Relaxed structures: AgAlO2

In AgAlO2, one Ag atom in 8 was replaced by Y or Rh. All runs used one cell of 32 atoms, in which the atoms and the lattice relaxed.

AgAlO2 (Pna21), relaxed in r2SCAN+D3(BJ):
{"group": "Pna2_1", "cell": {"a": 5.353, "b": 6.949, "c": 5.405}, "sites": [["Ag", "4a", 0.0533, 0.1372, 0.0048], ["Al", "4a", 0.0661, 0.6245, 0.0032], ["O", "4a", 0.0317, 0.5676, 0.3174], ["O", "4a", 0.1178, 0.1718, 0.4394]]}

Y substituting for Ag in AgAlO2 (Pna21), 1 in 8, relaxed in r2SCAN:
32
Lattice="5.432 -0.1605 5.3416 -5.3853 0.0301 5.2947 -5.2875 -7.0676 0.061" pbc="T T T"
O -4.558 -5.621 2.036
O -1.916 -4.834 2.347
Ag -2.851 -2.675 2.622
Al -5.647 -4.33 2.674
Ag -0.182 -0.901 2.736
Al -2.94 -6.204 2.842
O -1.834 -6.815 4.235
O -5.696 -3.849 4.348
O -8.29 -6.582 4.485
O -0.137 -4.19 4.551
O -3.372 -2.3 4.907
O 2.036 -2.337 4.932
O -0.727 -1.354 5.037
Ag -4.729 -6.395 5.09
Y 0.382 -6.333 5.186
Ag -2.725 -4.615 5.335
Ag -7.686 -4.298 5.398
Al -4.991 -2.693 5.437
Al 0.361 -2.704 5.381
O -5.912 -1.176 5.449
Al 3.129 -1.037 5.379
Al -2.397 -0.921 5.35
O -2.786 -0.501 7
O -5.018 -3.19 7.124
O 0.241 -3.057 7.094
O 2.782 -0.65 7.057
O -1.866 -4.998 7.631
Ag -2.813 -2.771 7.946
Ag -0.492 -1.067 7.899
Al -2.919 -6.33 8.072
O -4.656 -5.962 8.123
Al -5.641 -4.486 8.083

Y substituting for Ag in AgAlO2 (Pna21), 1 in 8, relaxed in PBEsol:
32
Lattice="5.454 -0.1794 5.3133 -5.4161 0.041 5.276 -5.2919 -6.959 0.0718" pbc="T T T"
O -4.584 -5.541 2.032
O -1.923 -4.762 2.298
Ag -2.819 -2.646 2.589
Al -5.667 -4.252 2.688
Ag -0.188 -0.894 2.718
Al -2.963 -6.113 2.848
O -1.784 -6.717 4.201
O -5.701 -3.901 4.4
O -8.315 -6.434 4.487
O -0.176 -4.146 4.567
O -3.379 -2.28 4.84
O 2.031 -2.328 4.883
O -0.718 -1.285 5.021
Ag -4.677 -6.311 5.062
Y 0.418 -6.263 5.169
Ag -2.688 -4.551 5.306
Al 3.149 -1.044 5.343
Al -2.411 -0.898 5.325
Ag -7.762 -4.162 5.36
Al -4.991 -2.676 5.427
Al 0.358 -2.653 5.38
O -5.936 -1.164 5.413
O 2.823 -0.681 7.04
O -2.859 -0.521 6.975
O -5.017 -3.107 7.138
O 0.268 -2.973 7.113
O -1.872 -4.901 7.574
Ag -2.818 -2.754 7.901
Ag -0.564 -1.07 7.911
Al -2.932 -6.234 8.031
O -4.68 -5.888 8.096
Al -5.682 -4.415 8.066

Y substituting for Ag in AgAlO2 (Pna21), 1 in 8, relaxed in r2SCAN+D3(BJ):
32
Lattice="5.418 -0.1692 5.314 -5.3642 0.037 5.2602 -5.2593 -7.03 0.0587" pbc="T T T"
O -4.534 -5.589 2.023
O -1.901 -4.818 2.32
Ag -2.813 -2.668 2.597
Al -5.616 -4.303 2.661
Ag -0.173 -0.896 2.725
Al -2.929 -6.176 2.837
O -1.799 -6.787 4.205
O -5.675 -3.845 4.335
O -8.242 -6.53 4.456
O -0.145 -4.176 4.535
O -3.355 -2.285 4.858
O 2.03 -2.335 4.887
O -0.719 -1.339 5.018
Ag -4.7 -6.352 5.075
Y 0.397 -6.31 5.164
Ag -2.702 -4.588 5.291
Al 3.123 -1.043 5.345
Al -2.389 -0.91 5.319
Ag -7.685 -4.256 5.354
Al -4.966 -2.681 5.406
Al 0.363 -2.692 5.354
O -5.888 -1.169 5.415
O 2.776 -0.665 7.021
O -2.799 -0.507 6.963
O -4.985 -3.155 7.096
O 0.262 -3.035 7.066
O -1.84 -4.976 7.566
Ag -2.77 -2.769 7.882
Ag -0.481 -1.059 7.857
Al -2.892 -6.3 8.018
Al -5.613 -4.461 8.034
O -4.625 -5.93 8.068

Rh substituting for Ag in AgAlO2 (Pna21), 1 in 8, spin-polarized, relaxed in r2SCAN:
32
Lattice="5.3452 -0.0067 5.3881 -5.3658 -0.0397 5.4081 -5.3749 -7.0193 0.0391" pbc="T T T"
O -4.74 -5.816 2.283
O -2.073 -4.718 2.437
Al -3.063 -6.151 2.729
Al -5.721 -4.41 2.71
Ag -2.982 -2.543 2.734
Ag -0.273 -0.937 2.712
O -2.911 -6.569 4.438
O -5.52 -4.026 4.419
O -0.123 -3.976 4.437
O -8.305 -6.61 4.484
O -3.305 -2.372 5.109
O 2.049 -2.288 5.102
O -0.656 -1.229 5.059
O -5.966 -1.243 5.152
Rh 0.219 -6.04 5.259
Ag -5.136 -6.088 5.438
Al -5.004 -2.694 5.443
Al 0.354 -2.622 5.443
Al -2.352 -0.925 5.435
Al 3.035 -0.863 5.424
Ag -7.779 -4.509 5.472
Ag -2.349 -4.531 5.461
O -5.211 -3.092 7.138
O 0.115 -3.033 7.133
O -2.491 -0.523 7.136
O 2.828 -0.487 7.126
O -4.769 -5.845 7.813
O -2.084 -4.76 7.827
Al -5.74 -4.415 8.146
Al -3.075 -6.176 8.168
Ag -2.995 -2.577 8.156
Ag -0.305 -0.984 8.178

Rh substituting for Ag in AgAlO2 (Pna21), 1 in 8, spin-polarized, relaxed in PBEsol:
32
Lattice="5.3903 0.1136 5.2898 -5.4696 -0.1539 5.3665 -5.6035 -7.0075 0.0634" pbc="T T T"
O -4.85 -5.692 2.129
O -2.168 -4.648 2.45
Ag -0.178 -0.701 2.611
Al -3.211 -6.063 2.71
Al -5.92 -4.403 2.708
Ag -3.203 -2.565 2.754
O -3.205 -6.464 4.442
O -5.682 -4.11 4.435
O -0.028 -4.081 4.436
O -8.762 -6.609 4.536
O -0.833 -1.333 4.842
Rh -0.157 -6.124 5.068
O -3.455 -2.446 5.123
O 1.976 -2.209 5.078
Ag -5.503 -6.276 5.237
Ag -7.884 -4.625 5.445
Ag -2.408 -4.519 5.416
Al 0.277 -2.61 5.371
Al -2.487 -0.98 5.381
Al 2.982 -0.788 5.387
Al -5.155 -2.783 5.457
O -0.064 -2.857 7.081
O -2.485 -0.595 7.101
O 2.915 -0.48 7.119
O -5.439 -3.059 7.168
O -4.905 -5.788 7.468
O -2.242 -4.693 7.786
Al -3.28 -6.101 8.085
Al -5.918 -4.479 8.088
Ag -3.226 -2.545 8.102
Ag -0.27 -0.778 8.062
O -0.768 -1.25 10.36

Rh substituting for Ag in AgAlO2 (Pna21), 1 in 8, spin-polarized, relaxed in r2SCAN+D3(BJ):
32
Lattice="5.3006 -0.0116 5.3719 -5.3239 -0.0411 5.3947 -5.3293 -7 0.0445" pbc="T T T"
O -4.721 -5.812 2.272
O -2.078 -4.695 2.437
Al -3.048 -6.137 2.721
Al -5.682 -4.398 2.702
Ag -2.952 -2.521 2.733
Ag -0.272 -0.948 2.713
O -2.893 -6.562 4.424
O -5.476 -4.015 4.407
O -0.125 -3.964 4.426
O -8.24 -6.602 4.473
O -0.63 -1.218 5.048
O -3.257 -2.383 5.099
O 2.055 -2.298 5.089
O -5.895 -1.23 5.147
Rh 0.217 -6.012 5.245
Ag -5.096 -6.059 5.432
Al -4.955 -2.691 5.431
Al 0.362 -2.619 5.43
Al -2.325 -0.927 5.419
Al 3.021 -0.863 5.407
Ag -7.716 -4.513 5.465
Ag -2.336 -4.539 5.454
O -5.169 -3.091 7.121
O 0.114 -3.029 7.115
O -2.47 -0.522 7.113
O 2.803 -0.486 7.102
O -4.752 -5.843 7.797
O -2.089 -4.74 7.811
Al -3.06 -6.164 8.149
Al -5.705 -4.406 8.128
Ag -2.97 -2.56 8.14
Ag -0.302 -0.999 8.165
